Relaxed structures: YPd3

Films of YPd3 with (111) faces were cut to different thicknesses. Each has the bulk's composition, and bare surfaces. The in-plane lattice was held at the bulk's, and all atoms relaxed.

YPd3 (Pm-3m), relaxed in r2SCAN+SOC:
{"group": "Pm-3m", "cell": {"a": 4.095}, "sites": [["Pd", "3c", 0, 0.5, 0.5], ["Y", "1a", 0, 0, 0]]}

The (111) surface of YPd3 (Pm-3m), 4.7 Å film, relaxed in r2SCAN:
8
Lattice="5.7912 0 0 -2.8956 5.0153 0 0 0 15.3423" pbc="T T F"
Y 2.896 1.672 6.451
Pd 0 1.695 6.566
Pd -1.427 4.168 6.566
Pd 1.428 4.168 6.566
Pd 1.468 0.848 8.776
Pd 4.323 0.848 8.776
Pd 2.896 3.32 8.776
Y 0 3.344 8.891

The (111) surface of YPd3 (Pm-3m), 4.7 Å film, relaxed in PBEsol:
8
Lattice="5.7374 0 0 -2.8687 4.9687 0 0 0 15.3423" pbc="T T F"
Y 2.869 1.656 6.431
Pd 0 1.682 6.583
Pd -1.412 4.128 6.583
Pd 1.412 4.128 6.583
Pd 1.457 0.841 8.759
Pd 4.281 0.841 8.759
Pd 2.869 3.287 8.759
Y 0 3.312 8.911

The (111) surface of YPd3 (Pm-3m), 4.7 Å film, relaxed in r2SCAN+SOC:
8
Lattice="5.7908 0 0 -2.8954 5.015 0 0 0 15.3423" pbc="T T F"
Y 2.895 1.672 6.447
Pd 0 1.695 6.567
Pd -1.427 4.167 6.567
Pd 1.427 4.167 6.567
Pd 1.468 0.848 8.775
Pd 4.323 0.848 8.775
Pd 2.895 3.32 8.775
Y 0 3.343 8.895

The (111) surface of YPd3 (Pm-3m), 7.0 Å film, relaxed in r2SCAN:
12
Lattice="5.7912 0 0 -2.8956 5.0153 0 0 0 17.6846" pbc="T T F"
Pd 0 1.66 6.535
Y 2.896 1.672 6.461
Pd -1.458 4.186 6.535
Pd 1.458 4.186 6.535
Pd 1.448 0.836 8.842
Pd 4.343 0.836 8.842
Y 0 3.344 8.842
Pd 2.896 3.344 8.842
Y 0 0 11.224
Pd 2.896 0.012 11.15
Pd 1.458 2.502 11.15
Pd 4.333 2.502 11.15

The (111) surface of YPd3 (Pm-3m), 7.0 Å film, relaxed in PBEsol:
12
Lattice="5.7374 0 0 -2.8687 4.9687 0 0 0 17.6846" pbc="T T F"
Y 2.869 1.656 6.471
Pd 0 1.642 6.559
Pd -1.447 4.148 6.559
Pd 1.447 4.148 6.559
Pd 1.434 0.828 8.842
Pd 4.303 0.828 8.842
Y 0 3.312 8.842
Pd 2.869 3.312 8.842
Pd 2.869 0.015 11.126
Pd 1.447 2.477 11.126
Pd 4.29 2.477 11.126
Y 0 0 11.213

The (111) surface of YPd3 (Pm-3m), 7.0 Å film, relaxed in r2SCAN+SOC:
12
Lattice="5.7908 0 0 -2.8954 5.015 0 0 0 17.6846" pbc="T T F"
Pd 0 1.659 6.535
Y 2.895 1.672 6.46
Pd -1.458 4.185 6.535
Pd 1.458 4.185 6.535
Pd 1.448 0.836 8.842
Pd 4.343 0.836 8.842
Y 0 3.343 8.842
Pd 2.895 3.343 8.842
Pd 2.895 0.012 11.15
Pd 1.458 2.501 11.15
Pd 4.332 2.501 11.15
Y 0 0 11.225

The (111) surface of YPd3 (Pm-3m), 9.4 Å film, relaxed in r2SCAN:
16
Lattice="5.7912 0 0 -2.8956 5.0153 0 0 0 20.0269" pbc="T T F"
Pd 0 1.657 6.531
Y 2.896 1.672 6.459
Pd -1.461 4.187 6.531
Pd 1.461 4.187 6.531
Pd 1.463 0.845 8.827
Pd 4.328 0.845 8.827
Y 0 3.344 8.825
Pd 2.896 3.326 8.827
Y 0 0 11.202
Pd 2.896 0.017 11.2
Pd 1.463 2.499 11.2
Pd 4.328 2.499 11.2
Pd 0 1.687 13.496
Pd -1.435 4.172 13.496
Pd 1.435 4.172 13.496
Y 2.896 1.672 13.568

The (111) surface of YPd3 (Pm-3m), 9.4 Å film, relaxed in PBEsol:
16
Lattice="5.7374 0 0 -2.8687 4.9687 0 0 0 20.0269" pbc="T T F"
Y 2.869 1.656 6.473
Pd 0 1.641 6.568
Pd -1.448 4.148 6.568
Pd 1.448 4.148 6.568
Pd 1.452 0.838 8.834
Pd 4.285 0.838 8.834
Y 0 3.312 8.849
Pd 2.869 3.292 8.834
Y 0 0 11.178
Pd 2.869 0.021 11.192
Pd 1.452 2.474 11.192
Pd 4.285 2.474 11.192
Pd 0 1.672 13.459
Pd -1.421 4.133 13.459
Pd 1.421 4.133 13.459
Y 2.869 1.656 13.554

The (111) surface of YPd3 (Pm-3m), 9.4 Å film, relaxed in r2SCAN+SOC:
16
Lattice="5.7908 0 0 -2.8954 5.015 0 0 0 20.0269" pbc="T T F"
Pd 0 1.656 6.532
Y 2.895 1.672 6.457
Pd -1.461 4.187 6.532
Pd 1.461 4.187 6.532
Pd 1.463 0.845 8.827
Pd 4.328 0.845 8.827
Y 0 3.343 8.826
Pd 2.895 3.326 8.827
Y 0 0 11.201
Pd 2.895 0.018 11.2
Pd 1.463 2.499 11.2
Pd 4.328 2.499 11.2
Pd 0 1.687 13.495
Pd -1.434 4.171 13.495
Pd 1.434 4.171 13.495
Y 2.895 1.672 13.57

The (111) surface of YPd3 (Pm-3m), 11.7 Å film, relaxed in r2SCAN:
20
Lattice="5.7912 0 0 -2.8956 5.0153 0 0 0 22.3691" pbc="T T F"
Pd 0 1.656 6.52
Y 2.896 1.672 6.459
Pd -1.461 4.187 6.52
Pd 1.461 4.187 6.52
Pd 1.459 0.842 8.819
Pd 4.332 0.842 8.819
Y 0 3.344 8.819
Pd 2.896 3.33 8.819
Y 0 0 11.185
Pd 2.896 0 11.185
Pd -1.448 2.508 11.185
Pd 1.448 2.508 11.185
Pd 0 1.685 13.55
Pd -1.436 4.173 13.55
Pd 1.436 4.173 13.55
Y 2.896 1.672 13.55
Pd 1.434 0.828 15.849
Pd 4.357 0.828 15.849
Pd 2.896 3.359 15.849
Y 0 3.344 15.91

The (111) surface of YPd3 (Pm-3m), 11.7 Å film, relaxed in PBEsol:
20
Lattice="5.7374 0 0 -2.8687 4.9687 0 0 0 22.3691" pbc="T T F"
Y 2.869 1.656 6.485
Pd 0 1.64 6.565
Pd -1.448 4.149 6.565
Pd 1.448 4.149 6.565
Pd 1.448 0.836 8.838
Pd 4.29 0.836 8.838
Y 0 3.312 8.847
Pd 2.869 3.297 8.838
Y 0 0 11.185
Pd 2.869 0 11.185
Pd -1.434 2.484 11.185
Pd 1.434 2.484 11.185
Pd 0 1.671 13.531
Y 2.869 1.656 13.522
Pd -1.421 4.133 13.531
Pd 1.421 4.133 13.531
Pd 1.42 0.82 15.804
Pd 4.317 0.82 15.804
Pd 2.869 3.329 15.804
Y 0 3.312 15.885

The (111) surface of YPd3 (Pm-3m), 11.7 Å film, relaxed in r2SCAN+SOC:
20
Lattice="5.7908 0 0 -2.8954 5.015 0 0 0 22.3691" pbc="T T F"
Pd 0 1.656 6.52
Y 2.895 1.672 6.457
Pd -1.461 4.187 6.52
Pd 1.461 4.187 6.52
Pd 1.459 0.842 8.819
Pd 4.332 0.842 8.819
Y 0 3.343 8.82
Pd 2.895 3.33 8.819
Y 0 0 11.185
Pd 2.895 0 11.185
Pd -1.448 2.507 11.185
Pd 1.448 2.507 11.185
Y 2.895 1.672 13.55
Pd 0 1.685 13.55
Pd -1.436 4.173 13.55
Pd 1.436 4.173 13.55
Pd 1.434 0.828 15.849
Pd 4.357 0.828 15.849
Pd 2.895 3.359 15.849
Y 0 3.343 15.912
